Relaxed structures: ScVC2

Films of ScVC2 with (11-20) faces were cut to different thicknesses. Each has the bulk's composition, and bare surfaces. Indices refer to the conventional cell of the ordered crystal (R-3m). The in-plane lattice was held at the bulk's, and all atoms relaxed.

The (11-20) surface of ScVC2 (R-3m), 4.6 Å film, relaxed in PBE (VASP):
12
Lattice="5.4425 -0.0003 0 -1.735 5.0321 0 0 0 16.0686" pbc="T T F"
Sc -0.867 2.516 6.442
C 1.214 1.236 6.482
C 2.493 3.796 6.482
V 2.721 0 6.745
Sc 0 0 8.034
C 3.592 1.267 8.034
V 1.854 2.516 8.034
C 0.115 3.765 8.034
V 2.721 0 9.323
C 1.214 1.236 9.587
Sc -0.867 2.516 9.627
C 2.493 3.796 9.587

The (11-20) surface of ScVC2 (R-3m), 6.1 Å film, relaxed in PBE (VASP):
16
Lattice="5.4425 -0.0003 0 -1.735 5.0321 0 0 0 17.6028" pbc="T T F"
Sc -0.867 2.516 6.413
C 1.188 1.216 6.52
C 2.519 3.816 6.52
V 2.721 0 6.84
V 1.854 2.516 7.761
Sc 0 0 8.008
C 3.572 1.27 7.95
C 0.135 3.762 7.95
Sc -0.867 2.516 9.594
C 1.003 1.246 9.652
C 2.705 3.786 9.652
V 2.721 0 9.842
V 1.854 2.516 10.763
C 3.387 1.299 11.083
C 0.321 3.732 11.083
Sc 0 0 11.19

The (11-20) surface of ScVC2 (R-3m), 7.7 Å film, relaxed in PBE (VASP):
20
Lattice="5.4425 -0.0003 0 -1.735 5.0321 0 0 0 19.1371" pbc="T T F"
Sc -0.867 2.516 6.421
C 1.216 1.226 6.48
C 2.492 3.805 6.48
V 2.721 0 6.793
Sc 0 0 8.002
C 3.557 1.234 8
V 1.854 2.516 7.968
C 0.15 3.798 8
V 2.721 0 9.569
C 1.054 1.304 9.569
Sc -0.867 2.516 9.569
C 2.653 3.727 9.569
Sc 0 0 11.136
C 3.557 1.234 11.137
C 0.15 3.798 11.137
V 1.854 2.516 11.169
V 2.721 0 12.344
C 1.216 1.226 12.657
Sc -0.867 2.516 12.716
C 2.492 3.805 12.657

The (11-20) surface of ScVC2 (R-3m), 9.2 Å film, relaxed in PBE (VASP):
24
Lattice="5.4425 -0.0003 0 -1.735 5.0321 0 0 0 20.6714" pbc="T T F"
Sc -0.867 2.516 6.409
C 1.209 1.218 6.502
C 2.498 3.813 6.502
V 2.721 0 6.82
V 1.854 2.516 7.833
Sc 0 0 8.002
C 3.577 1.258 7.952
C 0.131 3.773 7.952
Sc -0.867 2.516 9.541
C 1.063 1.303 9.594
C 2.644 3.729 9.594
V 2.721 0 9.761
V 1.854 2.516 10.911
Sc 0 0 11.131
C 3.512 1.213 11.077
C 0.195 3.819 11.077
C 0.998 1.257 12.719
Sc -0.867 2.516 12.67
C 2.709 3.775 12.719
V 2.721 0 12.838
V 1.854 2.516 13.851
C 3.366 1.297 14.169
C 0.342 3.734 14.169
Sc 0 0 14.263
